Relaxed structures: CuNO3

In CuNO3, every Cu atom was replaced by Li or Ag. Each began in the structure of CuNO3, and the atoms and the lattice relaxed within its symmetry.

CuNO3 (R-3c), relaxed in PBEsol+U (our DFT code):
{"group": "R-3c", "cell": {"a": 4.787, "c": 15.622}, "sites": [["Cu", "6b", 0, 0, 0], ["N", "6a", 0, 0, 0.25], ["O", "18e", 0, 0.2636, 0.75]]}

CuNO3 (R-3c), relaxed in HSEsol (our DFT code):
{"group": "R-3c", "cell": {"a": 4.729, "c": 15.629}, "sites": [["Cu", "6b", 0, 0, 0], ["N", "6a", 0, 0, 0.25], ["O", "18e", 0, 0.2629, 0.25]]}

CuNO3 (R-3c), relaxed in vdW-DF2 (SIESTA):
{"group": "R-3c", "cell": {"a": 4.883, "c": 16.196}, "sites": [["Cu", "6b", 0, 0, 0], ["N", "6a", 0, 0, 0.25], ["O", "18e", 0, 0.2719, 0.75]]}

LiNO3 (R-3c), relaxed in PBEsol+U (our DFT code):
{"group": "R-3c", "cell": {"a": 4.692, "c": 14.956}, "sites": [["Li", "6b", 0, 0, 0], ["N", "6a", 0, 0, 0.25], ["O", "18e", 0, 0.2672, 0.25]]}

LiNO3 (R-3c), relaxed in HSEsol (our DFT code):
{"group": "R-3c", "cell": {"a": 4.644, "c": 14.898}, "sites": [["Li", "6b", 0, 0, 0], ["N", "6a", 0, 0, 0.25], ["O", "18e", 0, 0.2659, 0.75]]}

LiNO3 (R-3c), relaxed in vdW-DF2 (SIESTA):
{"group": "R-3c", "cell": {"a": 4.787, "c": 15.354}, "sites": [["Li", "6b", 0, 0, 0], ["N", "6a", 0, 0, 0.25], ["O", "18e", 0, 0.2731, 0.75]]}

AgNO3 (R-3c), relaxed in PBEsol+U (our DFT code):
{"group": "R-3c", "cell": {"a": 5.096, "c": 17.092}, "sites": [["Ag", "6b", 0, 0, 0], ["N", "6a", 0, 0, 0.25], ["O", "18e", 0, 0.2475, 0.75]]}

AgNO3 (R-3c), relaxed in HSEsol (our DFT code):
{"group": "R-3c", "cell": {"a": 5.136, "c": 17.073}, "sites": [["Ag", "6b", 0, 0, 0], ["N", "6a", 0, 0, 0.25], ["O", "18e", 0, 0.2412, 0.25]]}

AgNO3 (R-3c), relaxed in vdW-DF2 (SIESTA):
{"group": "R-3c", "cell": {"a": 5.383, "c": 17.268}, "sites": [["Ag", "6b", 0, 0, 0], ["N", "6a", 0, 0, 0.25], ["O", "18e", 0, 0.2443, 0.25]]}
